Crystal record: Au3Ag7 (C2/m)

The starting structure is a calculated one from the Alexandria database (agm003291173).

The geometry is from r2SCAN (our DFT code, 500 eV cutoff) under symmetry constraints. Values from PBEsol (our DFT code) and the machine-learned potential PET-OMAD-S follow a separate relaxation.

Computing times, on virtual CPUs of a shared AMD EPYC server
Method | k-points | One run
r2SCAN (our DFT code) | 8×8×6 | 81 s on 2 CPUs
PBEsol (our DFT code) | 8×8×6 | 1.7 min on 1 CPU
r2SCAN+D3(BJ)-ATM (our DFT code) | 8×8×6 | 52 s on 2 CPUs
mBEEF (VASP) | 8×8×6 | not given
HSE06 (our DFT code) | 8×8×6 | 68 s on 16 CPUs
HISS (our DFT code) | 8×8×6 | 67 s on 16 CPUs
PET-OMAD-S | n/a | under 1 s on 1 CPU
One run is the wall time to compute the 10-atom cell from scratch, at fixed geometry with those k-points, plus any analysis of its bands, orbitals and charges, which differs between methods.

The density of states is a broadened average over interpolated bands, and can be 20% or more from the value at the Fermi level itself.

Formation energy (eV/atom): r2SCAN gives −0.062, PBEsol gives −0.047, PET-OMAD-S gives −0.042
Volume per atom (Å³): r2SCAN gives 17.34, PBEsol gives 16.72, PET-OMAD-S gives 16.68
Bulk modulus (GPa): r2SCAN gives 117, PBEsol gives 136, PET-OMAD-S gives 125
Density of states at E_F (states/eV per atom): r2SCAN gives 0.25, PBEsol gives 0.25
Shear modulus (GPa): r2SCAN gives 31, PBEsol gives 35, PET-OMAD-S gives 40
Debye temperature from elasticity (K): r2SCAN gives 200, PBEsol gives 212, PET-OMAD-S gives 227
Highest phonon at Γ (cm⁻¹): PBEsol gives 171, PET-OMAD-S gives 167

It has no band gap in r2SCAN. It has none in HSE06 or HISS either.

At 0 K, PBEsol finds no imaginary vibration at the zone centre.

Monoclinic, C2/m (No. 12), with a = 14.833 Å, b = 4.079 Å, c = 5.849 Å, β = 101.5°
Ag 2a (0, 0, 0), 4i (0.2001, 0, 0.600), 4i (0.3999, 0, 0.200), 4i (0.5998, 0, 0.300)
Au 2c (0, 0, 1/2), 4i (0.1995, 0, 0.101)